Trigonal CoNi3Pd4 from first principles

CoNi3Pd4 was modelled from CoPd (R-3m; itself made from Co by substitution) by replacing 75% of the Co by Ni in an ordered pattern.

VASP relaxed the cell in PBEsol, with PBE PAW potentials (Co, Ni, Pd), a 450 eV cutoff, Gaussian smearing of 0.1 eV. A copy was also relaxed with the machine-learned potential SevenNet-0.

Computing times, on virtual CPUs of a shared server
Method | k-points | One run
PBEsol (VASP) | 9×9×9 | 2 min on 6 CPUs
SevenNet-0 | n/a | under 1 s on 1 CPU
One run is the wall time to compute the 8-atom cell from scratch, at fixed geometry with those k-points, plus any analysis of its bands, orbitals and charges, which differs between methods.

The density of states is a broadened average over interpolated bands, and can be 20% or more from the value at the Fermi level itself. Bulk CoNi3Pd4 was computed with parallel spins. At its relaxed geometry under PBEsol, one antiparallel start ends about 45 meV per magnetic atom higher, and no other order was tried.

The crystal is trigonal (R-3m). Its primitive cell in JSON:
{"lattice_angstrom": [[0.0, 3.0612, 4.1812], [-2.6511, 1.5306, -4.1812], [-2.6511, -1.5306, 4.1812]], "species": ["Ni", "Ni", "Ni", "Co", "Pd", "Pd", "Pd", "Pd"], "fractional": [[0.5, 0.0, 0.0], [0.5, 0.5, 0.5], [0.0, 0.5, 0.0], [0.0, 0.0, 0.5], [0.0, 0.0, 0.0], [0.0, 0.5, 0.5], [0.5, 0.0, 0.5], [0.5, 0.5, 0.0]]}

Property | PBEsol | SevenNet-0
Formation energy (eV/atom) | 0.084 | 0.080
Spin moment per atom (μB) | 0.69 | n/a
Volume per atom (Å³) | 12.72 | 13.43
Bulk modulus (GPa) | n/a | 160
Density of states within 0.4 eV of E_F (states/eV per atom) | 1.41 | n/a

It has no band gap in PBEsol, and the states at the Fermi level are mainly Ni d, Pd d and Co d.

At 0 K, SevenNet-0 finds no imaginary vibration in a supercell of 64 atoms. In PBEsol it is unstable against its elements.